Relaxed structures: Al2O3

Films of Al2O3 were cut with (001) or (100) faces. Each has the bulk's composition, and bare surfaces. The in-plane lattice was held at the bulk's, and all atoms relaxed.

Al2O3 (C2/m), relaxed in LDA (CP2K):
{"group": "C2/m", "cell": {"a": 11.675, "b": 2.887, "c": 5.581, "beta": 104.06}, "sites": [["Al", "4i", 0.0915, 0, 0.7969], ["Al", "4i", 0.1581, 0.5, 0.3177], ["O", "4i", 0.0053, 0.5, 0.7438], ["O", "4i", 0.1625, 0, 0.11], ["O", "4i", 0.1731, 0, 0.5648]]}

The (001) surface of Al2O3 (C2/m), 10.9 Å film, relaxed in r2SCAN (VASP):
20
Lattice="2.909 0 0 -1.4545 5.8982 0 0 0 23.2151" pbc="T T F"
O 0 1.45 6.682
O 0 4.782 7.175
Al 0 2.952 7.48
Al 1.454 5.842 7.501
O 1.454 2.904 8.479
O 0 0.274 9.325
Al 1.454 3.257 10.168
O 0 4.181 10.374
Al 1.454 0.125 10.486
O 1.454 1.862 11.251
O 1.454 5.831 11.964
Al 0 1.67 12.73
O 0 3.512 12.841
Al 1.454 4.436 13.047
O 1.454 1.521 13.89
O 1.454 4.788 14.736
Al 1.454 1.851 15.714
Al 0 4.741 15.735
O 0 2.911 16.04
O 1.454 0.345 16.533

The (001) surface of Al2O3 (C2/m), 10.9 Å film, relaxed in LDA (CP2K):
20
Lattice="2.8872 0 0 -1.4436 5.8374 0 0 0 23.2151" pbc="T T F"
O 0 1.427 6.702
O 0 4.723 7.22
Al 0 2.907 7.511
Al 1.444 5.782 7.537
O 1.444 2.849 8.508
O 0 0.282 9.346
Al 1.444 3.219 10.182
O 0 4.135 10.38
Al 1.444 0.127 10.497
O 1.444 1.845 11.27
O 1.444 5.769 11.945
Al 0 1.649 12.719
O 0 3.479 12.835
Al 1.444 4.394 13.033
O 1.444 1.494 13.869
O 1.444 4.765 14.707
Al 1.444 1.832 15.678
Al 0 4.706 15.704
O 0 2.891 15.995
O 1.444 0.348 16.513

The (100) surface of Al2O3 (C2/m), 11.5 Å film, relaxed in r2SCAN (VASP):
20
Lattice="2.909 0 0 0 5.6189 0 0 0 22.6985" pbc="T T F"
O 1.454 1.609 6.574
O 1.454 4.052 6.552
Al 0 2.834 6.809
Al 1.454 0.016 7.38
O 0 0 8.39
O 0 2.856 8.628
Al 1.454 2.823 9.597
Al 0 0.078 10.271
O 1.454 1.256 10.369
O 1.454 4.375 10.469
O 0 5.535 12.229
O 0 3.035 12.329
Al 1.454 4.214 12.428
Al 0 1.469 13.102
O 1.454 1.436 14.071
O 1.454 4.292 14.308
Al 0 4.276 15.319
Al 1.454 1.458 15.889
O 0 0.24 16.146
O 0 2.683 16.124

The (100) surface of Al2O3 (C2/m), 11.5 Å film, relaxed in LDA (CP2K):
20
Lattice="2.8872 0 0 0 5.5812 0 0 0 22.6985" pbc="T T F"
O 1.444 1.605 6.619
O 1.444 4.025 6.601
Al 0 2.818 6.854
Al 1.444 0.02 7.417
O 0 0.008 8.421
O 0 2.836 8.666
Al 1.444 2.802 9.631
Al 0 0.078 10.286
O 1.444 1.25 10.405
O 1.444 4.358 10.474
O 0 5.486 12.224
O 0 3.013 12.293
Al 1.444 4.185 12.412
Al 0 1.461 13.067
O 1.444 1.427 14.033
O 1.444 4.255 14.278
Al 0 4.243 15.281
Al 1.444 1.445 15.845
O 0 0.238 16.097
O 0 2.658 16.079
